Computed properties of CoAg2Al5 (P-3m1)

The starting structure is that of Al (P6_3/mmc), with 1/8 of the Al replaced by Co and 1/4 of the Al replaced by Ag in one ordered arrangement.

Method
Structure relaxed by PBE in the program VASP. Relaxed separately: the machine-learned potential PET-OMat-S.

Computing times, on virtual CPUs of a shared server
Method | k-points | One run
PBE (VASP) | 14×14×2 | 2.7 min on 2 CPUs
MS2 (VASP) | 14×14×2 | 17 min on 4 CPUs
PET-OMat-S | n/a | under 1 s on 1 CPU
One run is the wall time to compute the 8-atom cell from scratch, at fixed geometry with those k-points, plus any analysis of its bands, orbitals and charges, which differs between methods.

The density of states is a broadened average over interpolated bands, and can be 20% or more from the value at the Fermi level itself. The spins were started parallel, and another order may lie lower. The k-mesh alone can make changes of about 3% in the density of states, so its trend here is hardly resolved.

Structure
The crystal is trigonal (P-3m1). Its primitive cell in POSCAR format:
CoAg2Al5
1.0
0 1.4331 -2.4822
0 1.4331 2.4822
17.6312 0 0
Al Co Ag
5 1 2
Direct
0.6667 0.3333 0.8982
0.3333 0.6667 0.1018
0.6667 0.3333 0.3657
0 0 0.5
0.3333 0.6667 0.6343
0 0 0
0 0 0.7676
0 0 0.2324

Properties
Formation energy (eV/atom): PBE gives −0.098, PET-OMat-S gives −0.099
Spin moment per atom (μB): PBE gives 0.08
Volume per atom (Å³): PBE gives 15.68, PET-OMat-S gives 15.63
Bulk modulus (GPa): PET-OMat-S gives 90
Density of states at E_F (states/eV per atom): PBE gives 0.44

It has no band gap in PBE.

Stability
At 0 K, PET-OMat-S finds no imaginary vibration in a supercell of 32 atoms.